Relaxed structures: Zn2In3AlO8

One point defect at a time was put into Zn2In3AlO8: O vacancy (next to 3 In and 1 Zn); Zn vacancy; O interstitial. The perfect cell has 28 atoms. Its lattice was held, and the atoms relaxed.

Zn2In3AlO8 (R-3m), relaxed in HSE06:
{"group": "R-3m", "cell": {"a": 6.207, "c": 14.976}, "sites": [["Al", "3b", 0, 0, 0.5], ["In", "9e", 0, 0.5, 0], ["O", "6c", 0, 0, 0.2568], ["O", "18h", 0.035, 0.5175, 0.2441], ["Zn", "6c", 0, 0, 0.1262]]}

Zn2In3AlO8 (R-3m), relaxed in r2SCAN+D4:
{"group": "R-3m", "cell": {"a": 6.185, "c": 14.956}, "sites": [["Al", "3b", 0, 0, 0.5], ["In", "9e", 0, 0.5, 0], ["O", "6c", 0, 0, 0.2559], ["O", "18h", 0.034, 0.517, 0.2436], ["Zn", "6c", 0, 0, 0.1256]]}

A neutral O vacancy (next to 3 In and 1 Zn) in Zn2In3AlO8 (R-3m), 28-atom cell, relaxed in HSE06:
27
Lattice="-3.1033 5.3752 0 3.1033 5.3752 0 -3.1033 1.7917 -9.9837" pbc="T T T"
In -1.55 4.478 -9.978
In -3.103 7.169 -9.978
In -1.553 9.853 -9.978
O -3.103 8.959 -8.838
O -3.103 3.761 -8.618
O -4.501 6.182 -8.618
O -1.705 6.182 -8.618
Zn 0 7.167 -8.012
Al -3.103 5.375 -7.482
Zn -3.103 8.959 -6.888
O -1.709 4.57 -6.339
O -3.103 6.985 -6.339
O -1.394 9.945 -6.339
In -1.5 6.301 -5.036
In 1.5 6.301 -5.036
In 0 8.899 -5.036
O -3.103 5.375 -3.931
O -1.709 2.597 -3.63
O 0 5.556 -3.63
O -1.395 7.972 -3.63
Zn 0 3.583 -3.089
Al 0 7.167 -2.486
Zn -3.103 5.375 -1.96
O -1.393 6.363 -1.329
O 1.393 6.363 -1.329
O 0 8.775 -1.329
O 0 3.583 -1.119

A neutral O vacancy (next to 3 In and 1 Zn) in Zn2In3AlO8 (R-3m), 28-atom cell, relaxed in PBEsol:
27
Lattice="-3.0988 5.3674 0 3.0988 5.3674 0 -3.0988 1.7891 -10.0043" pbc="T T T"
In -1.548 4.472 -9.999
In -3.099 7.158 -9.999
In -1.551 9.839 -9.999
O -3.099 8.946 -8.841
O -3.099 3.746 -8.626
O -4.503 6.178 -8.626
O -1.695 6.178 -8.626
Zn 0 7.156 -8.056
Al -3.099 5.367 -7.495
Zn -3.099 8.946 -6.895
O -1.699 4.559 -6.359
O -3.099 6.984 -6.359
O -1.4 9.926 -6.359
In -1.494 6.294 -5.047
In 1.494 6.294 -5.047
In 0 8.881 -5.047
O -3.099 5.367 -3.931
O -1.697 2.598 -3.625
O 0 5.538 -3.625
O -1.402 7.966 -3.625
Zn 0 3.578 -3.102
Al 0 7.156 -2.49
Zn -3.099 5.367 -1.965
O -1.4 6.348 -1.34
O 1.4 6.348 -1.34
O 0 8.773 -1.34
O 0 3.578 -1.137

A neutral O vacancy (next to 3 In and 1 Zn) in Zn2In3AlO8 (R-3m), 28-atom cell, relaxed in r2SCAN:
27
Lattice="-3.1006 5.3703 0 3.1006 5.3703 0 -3.1006 1.7901 -9.9954" pbc="T T T"
In -1.549 4.474 -9.99
In -3.101 7.162 -9.99
In -1.552 9.845 -9.99
O -3.101 8.951 -8.837
O -3.101 3.753 -8.622
O -4.501 6.179 -8.622
O -1.7 6.179 -8.622
Zn 0 7.16 -8.029
Al -3.101 5.37 -7.49
Zn -3.101 8.951 -6.891
O -1.704 4.564 -6.352
O -3.101 6.983 -6.352
O -1.396 9.934 -6.352
In -1.496 6.297 -5.043
In 1.496 6.297 -5.043
In 0 8.887 -5.043
O -3.101 5.37 -3.93
O -1.703 2.597 -3.626
O 0 5.547 -3.626
O -1.398 7.967 -3.626
Zn 0 3.58 -3.098
Al 0 7.16 -2.488
Zn -3.101 5.37 -1.963
O -1.396 6.355 -1.336
O 1.396 6.355 -1.336
O 0 8.772 -1.336
O 0 3.58 -1.132

A neutral O vacancy (next to 3 In and 1 Zn) in Zn2In3AlO8 (R-3m), 28-atom cell, relaxed in r2SCAN+D4:
27
Lattice="-3.0926 5.3565 0 3.0926 5.3565 0 -3.0926 1.7855 -9.9703" pbc="T T T"
In -1.545 4.463 -9.965
In -3.093 7.144 -9.965
In -1.548 9.819 -9.965
O -3.093 8.927 -8.813
O -3.093 3.741 -8.598
O -4.491 6.164 -8.598
O -1.694 6.164 -8.598
Zn 0 7.142 -7.995
Al -3.093 5.357 -7.473
Zn -3.093 8.928 -6.871
O -1.698 4.551 -6.338
O -3.093 6.967 -6.338
O -1.394 9.908 -6.338
In -1.491 6.281 -5.033
In 1.491 6.281 -5.033
In 0 8.864 -5.033
O -3.093 5.356 -3.92
O -1.697 2.591 -3.618
O 0 5.531 -3.618
O -1.395 7.948 -3.618
Zn 0 3.571 -3.093
Al 0 7.142 -2.483
Zn -3.093 5.357 -1.957
O -1.394 6.337 -1.335
O 1.394 6.337 -1.335
O 0 8.751 -1.335
O 0 3.571 -1.132

A neutral Zn vacancy in Zn2In3AlO8 (R-3m), 28-atom cell, spin-polarized, relaxed in HSE06:
27
Lattice="-3.1033 5.3752 0 3.1033 5.3752 0 -3.1033 1.7917 -9.9837" pbc="T T T"
O -3.103 8.959 -8.872
O -3.103 3.977 -8.646
O -4.314 6.074 -8.646
O -1.893 6.074 -8.646
Al -3.103 5.375 -7.335
Zn -3.103 8.959 -6.896
O -1.708 4.569 -6.311
O -3.103 6.987 -6.311
O -1.396 9.944 -6.311
O 0 7.167 -6.064
In -1.53 6.284 -4.994
In 1.53 6.284 -4.994
In 0 8.934 -4.994
O -3.103 5.375 -3.869
O -1.708 2.597 -3.61
O 0 5.556 -3.61
O -1.395 7.972 -3.61
Zn 0 3.583 -3.13
Al 0 7.167 -2.538
Zn -3.103 5.375 -1.936
O -1.402 6.358 -1.34
O 1.402 6.358 -1.34
O 0 8.785 -1.34
O 0 3.583 -1.168
In 0 5.391 -0.061
In -1.538 8.055 -0.061
In 1.538 8.055 -0.061

A neutral Zn vacancy in Zn2In3AlO8 (R-3m), 28-atom cell, spin-polarized, relaxed in PBEsol:
27
Lattice="-3.0988 5.3674 0 3.0988 5.3674 0 -3.0988 1.7891 -10.0043" pbc="T T T"
O -3.099 8.946 -8.858
O -3.099 3.902 -8.658
O -4.368 6.1 -8.658
O -1.83 6.1 -8.658
Al -3.099 5.367 -7.444
Zn -3.099 8.946 -6.902
O -1.698 4.559 -6.339
O -3.099 6.985 -6.339
O -1.401 9.926 -6.339
O 0 7.156 -6.113
In -1.537 6.269 -5.014
In 1.537 6.269 -5.014
In 0 8.931 -5.014
O -3.099 5.367 -3.851
O -1.7 2.597 -3.631
O 0 5.541 -3.631
O -1.399 7.964 -3.631
Zn 0 3.578 -3.13
Al 0 7.156 -2.516
Zn -3.099 5.367 -1.9
O -1.395 6.351 -1.35
O 1.395 6.351 -1.35
O 0 8.768 -1.35
O 0 3.578 -1.188
In -1.552 2.682 -0.018
In 0 5.371 -0.018
In -1.546 8.049 -0.018

A neutral Zn vacancy in Zn2In3AlO8 (R-3m), 28-atom cell, spin-polarized, relaxed in r2SCAN:
27
Lattice="-3.1006 5.3703 0 3.1006 5.3703 0 -3.1006 1.7901 -9.9954" pbc="T T T"
O -3.101 8.951 -8.863
O -3.101 3.942 -8.648
O -4.337 6.084 -8.648
O -1.864 6.084 -8.648
Al -3.101 5.37 -7.38
Zn -3.101 8.951 -6.896
O -1.703 4.564 -6.328
O -3.101 6.984 -6.328
O -1.397 9.934 -6.328
O 0 7.16 -6.1
In -1.533 6.275 -5.005
In 1.533 6.275 -5.005
In 0 8.93 -5.005
O -3.101 5.37 -3.86
O -1.705 2.596 -3.62
O 0 5.549 -3.62
O -1.396 7.966 -3.62
Zn 0 3.58 -3.133
Al 0 7.16 -2.53
Zn -3.101 5.37 -1.922
O -1.398 6.353 -1.347
O 1.398 6.353 -1.347
O 0 8.775 -1.347
O 0 3.58 -1.176
In 0 5.383 -0.042
In -1.539 8.049 -0.042
In 1.539 8.049 -0.042

A neutral Zn vacancy in Zn2In3AlO8 (R-3m), 28-atom cell, spin-polarized, relaxed in r2SCAN+D4:
27
Lattice="-3.0926 5.3565 0 3.0926 5.3565 0 -3.0926 1.7855 -9.9703" pbc="T T T"
O -3.093 8.928 -8.837
O -3.093 3.924 -8.624
O -4.333 6.073 -8.624
O -1.852 6.073 -8.624
Al -3.093 5.356 -7.365
Zn -3.093 8.928 -6.876
O -1.697 4.551 -6.313
O -3.093 6.968 -6.313
O -1.395 9.907 -6.313
O 0 7.142 -6.095
In -1.529 6.259 -4.994
In 1.529 6.259 -4.994
In 0 8.907 -4.994
O -3.093 5.357 -3.848
O -1.699 2.59 -3.612
O 0 5.533 -3.612
O -1.393 7.946 -3.612
Zn 0 3.571 -3.128
Al 0 7.142 -2.522
Zn -3.093 5.357 -1.915
O -1.396 6.336 -1.344
O 1.396 6.336 -1.344
O 0 8.753 -1.344
O 0 3.571 -1.174
In 0 5.369 -0.039
In -1.536 8.029 -0.039
In 1.536 8.029 -0.039

A neutral O interstitial in Zn2In3AlO8 (R-3m), 28-atom cell, relaxed in HSE06:
29
Lattice="-3.1033 5.3752 0 3.1033 5.3752 0 -3.1033 1.7917 -9.9837" pbc="T T T"
O -3.092 9.022 -8.88
O -4.541 6.151 -8.755
O -3.087 3.779 -8.679
O -1.707 6.19 -8.691
Zn 0.02 7.189 -8.108
Al -3.122 5.349 -7.577
Zn -3.118 9.337 -6.961
O -3.523 7.07 -6.846
O -1.785 4.728 -6.352
O -1.356 10.058 -6.357
O -0.02 7.188 -6.138
O -2.853 7.716 -5.706
In -1.532 0.983 -4.998
In -0.053 8.988 -5.018
In -1.495 6.266 -4.899
O -3.117 5.406 -3.872
O -1.737 2.643 -3.657
O 0.054 5.567 -3.654
O -1.332 7.996 -3.594
Zn 0.022 3.574 -3.14
Al 0.028 7.21 -2.499
Zn -3.092 5.385 -1.901
O -1.377 6.384 -1.355
O 1.398 6.373 -1.36
O 0.024 8.804 -1.363
O 0.019 3.617 -1.183
In -1.526 2.689 -0.071
In -1.534 8.103 -0.055
In -0.01 5.405 0

A neutral O interstitial in Zn2In3AlO8 (R-3m), 28-atom cell, relaxed in PBEsol:
29
Lattice="-3.0988 5.3674 0 3.0988 5.3674 0 -3.0988 1.7891 -10.0043" pbc="T T T"
In -3.098 7.19 -10.002
O -3.08 9.016 -8.887
O -4.533 6.152 -8.76
O -3.08 3.764 -8.691
O -1.689 6.183 -8.701
Zn 0.021 7.175 -8.131
Al -3.115 5.344 -7.592
Zn -3.12 9.324 -6.971
O -3.52 7.087 -6.898
O -1.782 4.707 -6.372
O -1.363 10.045 -6.38
O -0.028 7.172 -6.167
O -2.86 7.711 -5.686
In -1.522 0.993 -5.014
In -0.071 8.969 -5.028
In -1.493 6.24 -4.907
O -3.118 5.388 -3.862
O -1.736 2.648 -3.654
O 0.061 5.55 -3.652
O -1.349 7.982 -3.593
Zn 0.015 3.568 -3.154
Al 0.028 7.194 -2.504
Zn -3.084 5.377 -1.898
O -1.378 6.367 -1.366
O 1.409 6.359 -1.371
O 0.027 8.799 -1.374
O 0.022 3.618 -1.2
In -1.518 2.688 -0.074
In -1.53 8.091 -0.057

A neutral O interstitial in Zn2In3AlO8 (R-3m), 28-atom cell, relaxed in r2SCAN:
29
Lattice="-3.1006 5.3703 0 3.1006 5.3703 0 -3.1006 1.7901 -9.9954" pbc="T T T"
O -3.084 9.018 -8.885
O -4.532 6.152 -8.757
O -3.083 3.771 -8.684
O -1.697 6.183 -8.696
Zn 0.019 7.179 -8.122
Al -3.118 5.344 -7.585
Zn -3.121 9.32 -6.969
O -3.514 7.089 -6.882
O -1.788 4.713 -6.366
O -1.362 10.055 -6.374
O -0.028 7.18 -6.157
O -2.862 7.717 -5.669
In -1.522 0.996 -5.009
In -0.071 8.978 -5.023
In -1.491 6.246 -4.903
O -3.118 5.395 -3.864
O -1.741 2.648 -3.651
O 0.063 5.557 -3.654
O -1.341 7.982 -3.59
Zn 0.018 3.569 -3.152
Al 0.029 7.201 -2.503
Zn -3.087 5.379 -1.899
O -1.375 6.373 -1.363
O 1.405 6.366 -1.369
O 0.025 8.8 -1.369
O 0.022 3.617 -1.196
In -1.521 2.689 -0.074
In -1.532 8.093 -0.058
In -0.001 5.402 -0.001

A neutral O interstitial in Zn2In3AlO8 (R-3m), 28-atom cell, relaxed in r2SCAN+D4:
29
Lattice="-3.0926 5.3565 0 3.0926 5.3565 0 -3.0926 1.7855 -9.9703" pbc="T T T"
O -3.075 8.995 -8.862
O -3.075 3.759 -8.662
O -4.521 6.138 -8.733
O -1.691 6.167 -8.673
Zn 0.018 7.16 -8.104
Al -3.111 5.331 -7.567
Zn -3.115 9.299 -6.951
O -3.5 7.078 -6.866
O -1.361 10.031 -6.36
O -1.784 4.699 -6.35
O -0.029 7.16 -6.144
O -2.853 7.701 -5.649
In -1.517 0.997 -4.997
In -0.076 8.954 -5.011
In -1.487 6.225 -4.89
O -3.112 5.38 -3.852
O -1.737 2.644 -3.641
O 0.065 5.54 -3.644
O -1.339 7.96 -3.578
Zn 0.018 3.559 -3.147
Al 0.03 7.181 -2.496
Zn -3.078 5.364 -1.892
O 1.404 6.348 -1.366
O -1.372 6.353 -1.361
O 0.025 8.778 -1.366
O 0.022 3.608 -1.196
In -1.516 2.683 -0.074
In -1.529 8.071 -0.059
In 0.001 5.388 -0.001
